Orthorhombic V2TaNbS8 from first principles

V2TaNbS8 was modelled from VNbO4 (Cmmm; itself made from NbO2 by substitution) by replacing O by S, then replacing 50% of the Nb by Ta in an ordered pattern.

How was it computed?
The geometry is from PBEsol (Quantum ESPRESSO, 50 Ry cutoff) under symmetry constraints. Values from the machine-learned potential MACE-MPA-0 follow a separate relaxation.

Computing times, on virtual CPUs of a shared server
Method | k-points | One run
PBEsol (Quantum ESPRESSO) | 6×6×6 | 3.6 min on 8 CPUs
r2SCAN (VASP) | 6×6×6 | not given
MACE-MPA-0 | n/a | under 1 s on 1 CPU
One run is the wall time to compute the 12-atom cell from scratch, at fixed geometry with those k-points, plus any analysis of its bands, orbitals and charges, which differs between methods.

A machine-learned potential finds that this structure, once disturbed, distorts and gains at least 13 meV per atom. The density of states is a broadened average over interpolated bands, and can be 20% or more from the value at the Fermi level itself. The formation energy's elemental references include the S8 molecule.

Where are the atoms?
{"space_group": "Immm (No. 71)", "abc_angstrom": [6.473, 8.19, 8.275], "angles": [90, 90, 90], "sites": [["S", "8m", 0.2512, 0, 0.2866], ["S", "4g", 0, 0.194, 0], ["S", "4h", 0.5, 0.2013, 0], ["V", "4e", 0.2658, 0, 0], ["Ta", "2d", 0, 0.5, 0], ["Nb", "2c", 0, 0, 0.5]]}

What does the calculation predict?
Property | Method and value
Formation energy (eV/atom) | PBEsol gives −0.903, MACE-MPA-0 gives −0.817
Volume per atom (Å³) | PBEsol gives 18.28, MACE-MPA-0 gives 18.99
Density of states within 0.4 eV of E_F (states/eV per atom) | PBEsol gives 0.64

It has no band gap in PBEsol, and the states at the Fermi level are mainly V d and S p.

What is known of its stability?
At 0 K, MACE-MPA-0 finds almost no stiffness against one strain.